Computed properties of TiTaNi3Al3 (Pmm2)

This crystal was built from TiTaCu3Al3 (Pmm2; itself made from TiTaAl6 by substitution) by replacing Cu by Ni.

The geometry is from PBEsol (420 eV cutoff) under symmetry constraints. Values from the machine-learned potential MACE-MPA-0 follow a separate relaxation.

Computing times, on virtual CPUs of a shared Intel Xeon (Granite Rapids) server
Method | k-points | One run
PBEsol | 10×10×5 | 2.3 min on 1 CPU
r2SCAN | 10×10×5 | 3.1 min on 2 CPUs
MACE-MPA-0 | n/a | under 1 s on 1 CPU
One run is the wall time to compute the 8-atom cell from scratch, at fixed geometry with those k-points, plus any analysis of its bands, orbitals and charges, which differs between methods.

The cell's proportions changed by 55% as it relaxed. A machine-learned potential finds that this structure, once disturbed, distorts and gains at least 135 meV per atom. The density of states is a broadened average over interpolated bands, and can be 20% or more from the value at the Fermi level itself. The properties listed below are for a state with no moment on Ni.

data_TiTaNi3Al3
_symmetry_space_group_name_H-M 'Pmm2'
_symmetry_Int_Tables_number 25
_cell_length_a 4.335
_cell_length_b 4.367
_cell_length_c 5.656
_cell_angle_alpha 90
_cell_angle_beta 90
_cell_angle_gamma 90
loop_
_atom_site_label
_atom_site_fract_x
_atom_site_fract_y
_atom_site_fract_z
Al1 0.5 0 0.743
Al2 0 0.5 0.2531
Al3 0 0.5 0.7515
Ti1 0.5 0.5 0.4758
Ni1 0.5 0.5 0.9774
Ni2 0 0 0.5211
Ni3 0.5 0 0.2531
Ta1 0 0 0.025

At 0 K, MACE-MPA-0 finds it unstable, with imaginary vibration at the zone centre (down to 84i cm⁻¹).

Property | PBEsol | MACE-MPA-0
Formation energy (eV/atom) | −0.261 | −0.279
Volume per atom (Å³) | 13.38 | 13.56
Density of states at E_F (states/eV per atom) | 0.72 | n/a

It has no band gap in PBEsol, and the states at the Fermi level are mainly Ni d, Ti d and Ta d. The force field EAM has no result, as it relaxes the parent to another structure.